Relaxed structures: Zr4Ag

Superlattices of Zr4Ag and Ti4Ag were built with (110) interfaces. Each has n planes of Zr and then n of Ti, and n was varied. Indices refer to the conventional cell of the ordered crystal (I4/mmm). On the cubic axes of the simpler crystal in which Zr and Ag aren't told apart, (110) is of the type {100}. Each stands free: its atoms and lattice relaxed, so the two kinds of layer share one in-plane lattice. The two pure crystals are given unstrained, in the same structure.

Zr4Ag (I4/mmm), relaxed in r2SCAN:
{"group": "I4/mmm", "cell": {"a": 3.2, "c": 21.432}, "sites": [["Ag", "2a", 0, 0, 0], ["Zr", "4e", 0, 0, 0.1969], ["Zr", "4e", 0, 0, 0.4064]]}

Zr4Ag (I4/mmm), relaxed in r2SCAN+D3(BJ):
{"group": "I4/mmm", "cell": {"a": 3.176, "c": 21.329}, "sites": [["Ag", "2a", 0, 0, 0], ["Zr", "4e", 0, 0, 0.1971], ["Zr", "4e", 0, 0, 0.4064]]}

Zr4Ag (I4/mmm), relaxed in HSE06:
{"group": "I4/mmm", "cell": {"a": 3.209, "c": 21.405}, "sites": [["Ag", "2a", 0, 0, 0], ["Zr", "4e", 0, 0, 0.1965], ["Zr", "4e", 0, 0, 0.4055]]}

Zr4Ag (I4/mmm), relaxed in HSEsol:
{"group": "I4/mmm", "cell": {"a": 3.178, "c": 21.162}, "sites": [["Ag", "2a", 0, 0, 0], ["Zr", "4e", 0, 0, 0.1968], ["Zr", "4e", 0, 0, 0.406]]}

Zr2Ti2Ag (Cmmm), 1 + 1 superlattice, relaxed in PBEsol:
{"group": "Cmmm", "cell": {"a": 4.274, "b": 20.94, "c": 4.209}, "sites": [["Ag", "2a", 0, 0, 0], ["Ag", "2c", 0, 0.5, 0.5], ["Ti", "4i", 0, 0.1971, 0], ["Ti", "4i", 0, 0.401, 0], ["Zr", "4j", 0, 0.0972, 0.5], ["Zr", "4j", 0, 0.3004, 0.5]]}

Zr2Ti2Ag (Cmmm), 1 + 1 superlattice, relaxed in r2SCAN+D3(BJ):
{"group": "Cmmm", "cell": {"a": 4.3, "b": 21.026, "c": 4.237}, "sites": [["Ag", "2a", 0, 0, 0], ["Ag", "2c", 0, 0.5, 0.5], ["Ti", "4i", 0, 0.1962, 0], ["Ti", "4i", 0, 0.4014, 0], ["Zr", "4j", 0, 0.0968, 0.5], ["Zr", "4j", 0, 0.3005, 0.5]]}

Zr2Ti2Ag (Cmmm), 1 + 1 superlattice, relaxed in HSE06:
{"group": "Cmmm", "cell": {"a": 4.359, "b": 21.146, "c": 4.282}, "sites": [["Ag", "2a", 0, 0, 0], ["Ag", "2c", 0, 0.5, 0.5], ["Ti", "4i", 0, 0.1923, 0], ["Ti", "4i", 0, 0.4002, 0], ["Zr", "4j", 0, 0.097, 0.5], ["Zr", "4j", 0, 0.3009, 0.5]]}

Zr2Ti2Ag (Cmmm), 1 + 1 superlattice, relaxed in HSEsol:
{"group": "Cmmm", "cell": {"a": 4.305, "b": 20.93, "c": 4.241}, "sites": [["Ag", "2a", 0, 0, 0], ["Ag", "2c", 0, 0.5, 0.5], ["Ti", "4i", 0, 0.1933, 0], ["Ti", "4i", 0, 0.4007, 0], ["Zr", "4j", 0, 0.0968, 0.5], ["Zr", "4j", 0, 0.3005, 0.5]]}

Zr2Ti2Ag (Cmme), 2 + 2 superlattice, relaxed in PBEsol (doubtful: this method may have relaxed the cell to another structure than the given one):
{"group": "Cmme", "cell": {"a": 4.262, "b": 20.672, "c": 8.547}, "sites": [["Ag", "4g", 0, 0.25, 0.361], ["Ag", "4g", 0, 0.25, 0.886], ["Ti", "8m", 0, 0.0518, 0.8913], ["Ti", "8m", 0, 0.15, 0.1158], ["Zr", "8m", 0, 0.0509, 0.3577], ["Zr", "8m", 0, 0.1531, 0.6332]]}

Zr2Ti2Ag (Cmme), 2 + 2 superlattice, relaxed in r2SCAN+D3(BJ):
{"group": "Cmme", "cell": {"a": 4.337, "b": 20.121, "c": 8.8}, "sites": [["Ag", "4g", 0, 0.25, 0.365], ["Ag", "4g", 0, 0.25, 0.8821], ["Ti", "8m", 0, 0.0546, 0.897], ["Ti", "8m", 0, 0.1529, 0.1167], ["Zr", "8m", 0, 0.0506, 0.3436], ["Zr", "8m", 0, 0.1506, 0.6314]]}

Zr2Ti2Ag (Cmme), 2 + 2 superlattice, relaxed in HSE06:
{"group": "Cmme", "cell": {"a": 4.357, "b": 20.351, "c": 8.874}, "sites": [["Ag", "4g", 0, 0.25, 0.3654], ["Ag", "4g", 0, 0.25, 0.8827], ["Ti", "8m", 0, 0.0543, 0.8975], ["Ti", "8m", 0, 0.151, 0.1162], ["Zr", "8m", 0, 0.0514, 0.3438], ["Zr", "8m", 0, 0.1499, 0.6327]]}

Zr2Ti2Ag (Cmme), 2 + 2 superlattice, relaxed in HSEsol:
{"group": "Cmme", "cell": {"a": 4.321, "b": 20.052, "c": 8.808}, "sites": [["Ag", "4g", 0, 0.25, 0.365], ["Ag", "4g", 0, 0.25, 0.8825], ["Ti", "8m", 0, 0.0545, 0.8978], ["Ti", "8m", 0, 0.1518, 0.1162], ["Zr", "8m", 0, 0.0511, 0.3429], ["Zr", "8m", 0, 0.1502, 0.6324]]}

Ti4Ag (I4/mmm), relaxed in PBEsol:
{"group": "I4/mmm", "cell": {"a": 2.867, "c": 20.152}, "sites": [["Ag", "2a", 0, 0, 0], ["Ti", "4e", 0, 0, 0.1992], ["Ti", "4e", 0, 0, 0.3979]]}

Ti4Ag (I4/mmm), relaxed in r2SCAN+D3(BJ):
{"group": "I4/mmm", "cell": {"a": 2.883, "c": 20.18}, "sites": [["Ag", "2a", 0, 0, 0], ["Ti", "4e", 0, 0, 0.1983], ["Ti", "4e", 0, 0, 0.3984]]}

Ti4Ag (I4/mmm), relaxed in HSE06:
{"group": "I4/mmm", "cell": {"a": 2.929, "c": 20.104}, "sites": [["Ag", "2a", 0, 0, 0], ["Ti", "4e", 0, 0, 0.1964], ["Ti", "4e", 0, 0, 0.3977]]}

Ti4Ag (I4/mmm), relaxed in HSEsol:
{"group": "I4/mmm", "cell": {"a": 2.9, "c": 19.91}, "sites": [["Ag", "2a", 0, 0, 0], ["Ti", "4e", 0, 0, 0.1965], ["Ti", "4e", 0, 0, 0.3982]]}
